Relaxed structures: CaN2

Films of CaN2 with (100) faces were cut to different thicknesses. Each has the bulk's composition, and bare surfaces. The in-plane lattice was held at the bulk's, and all atoms relaxed.

CaN2 (I4/mmm), relaxed in PBEsol (VASP):
{"group": "I4/mmm", "cell": {"a": 3.55, "c": 5.911}, "sites": [["Ca", "2a", 0, 0, 0], ["N", "4e", 0, 0, 0.394]]}

The (100) surface of CaN2 (I4/mmm), 5.3 Å film, relaxed in PBEsol (VASP):
9
Lattice="5.911 0 0 0 3.5504 0 0 0 16.5455" pbc="T T F"
N 0.598 1.775 6.382
N 5.313 1.775 6.382
Ca 2.956 1.775 6.765
Ca 0 0 8.273
N 2.279 0 8.273
N 3.632 0 8.273
Ca 2.956 1.775 9.78
N 0.598 1.775 10.163
N 5.313 1.775 10.163

The (100) surface of CaN2 (I4/mmm), 7.1 Å film, relaxed in PBEsol (VASP):
12
Lattice="5.911 0 0 0 3.5504 0 0 0 18.3182" pbc="T T F"
N 0.602 1.775 6.414
N 5.309 1.775 6.414
Ca 2.956 1.775 6.721
Ca 0 0 8.243
N 2.309 0 8.22
N 3.602 0 8.22
N 0.646 1.775 10.098
Ca 2.956 1.775 10.075
N 5.265 1.775 10.098
Ca 0 0 11.597
N 2.353 0 11.905
N 3.558 0 11.905

The (100) surface of CaN2 (I4/mmm), 8.9 Å film, relaxed in PBEsol (VASP):
15
Lattice="5.911 0 0 0 3.5504 0 0 0 20.0909" pbc="T T F"
N 0.603 1.775 6.401
N 5.308 1.775 6.401
Ca 2.956 1.775 6.767
Ca 0 0 8.195
N 2.304 0 8.26
N 3.607 0 8.26
N 0.615 1.775 10.045
Ca 2.956 1.775 10.045
N 5.296 1.775 10.045
N 2.304 0 11.831
N 3.607 0 11.831
Ca 0 0 11.896
Ca 2.956 1.775 13.324
N 0.603 1.775 13.69
N 5.308 1.775 13.69

The (100) surface of CaN2 (I4/mmm), 10.6 Å film, relaxed in PBEsol (VASP):
18
Lattice="5.911 0 0 0 3.5504 0 0 0 21.8637" pbc="T T F"
N 0.603 1.775 6.399
N 5.308 1.775 6.399
Ca 2.956 1.775 6.725
Ca 0 0 8.196
N 2.305 0 8.226
N 3.606 0 8.226
Ca 2.956 1.775 10.015
N 0.622 1.775 10.07
N 5.289 1.775 10.07
Ca 0 0 11.849
N 2.334 0 11.794
N 3.577 0 11.794
N 0.651 1.775 13.637
N 5.26 1.775 13.637
Ca 2.956 1.775 13.667
Ca 0 0 15.139
N 2.352 0 15.465
N 3.559 0 15.465
